La2Pd2GaAs (Imm2)

This crystal was built from La2Ni2GaAs (Imm2; itself made from LaAlSi by substitution) by replacing Ni by Pd.

Method
Structure relaxed by PBEsol in the program VASP. Relaxed separately: the machine-learned potential SevenNet-0.

Computing times, on virtual CPUs of a shared server
Method | k-points | One run
PBEsol (VASP) | 9×9×9 | 2.3 min on 6 CPUs
SevenNet-0 | n/a | under 1 s on 1 CPU
One run is the wall time to compute the 6-atom cell from scratch, at fixed geometry with those k-points, plus any analysis of its bands, orbitals and charges, which differs between methods.

The density of states is a broadened average over interpolated bands, and can be 20% or more from the value at the Fermi level itself.

Properties
Method | Formation energy (eV/atom) | Volume per atom (Å³) | Bulk modulus (GPa) | Density of states at E_F (states/eV per atom)
PBEsol | −1.017 | 22.33 | n/a | 0.48
SevenNet-0 | −1.046 | 23.24 | 77 | n/a

It has no band gap in PBEsol.

Stability
At 0 K, SevenNet-0 finds no imaginary vibration in a supercell of 24 atoms.

Structure
The crystal is orthorhombic (Imm2). Its primitive cell in extended XYZ format, in Å:
6
Lattice="0 4.0968 0 4.1964 0 0 -2.0982 2.0484 -7.794" pbc="T T T"
Pd 0 4.097 -0.702
Pd 0 2.048 -4.588
Ga 0 4.097 -3.207
As 0 2.048 -7.121
La 2.098 4.097 -5.932
La 2.098 2.048 -1.832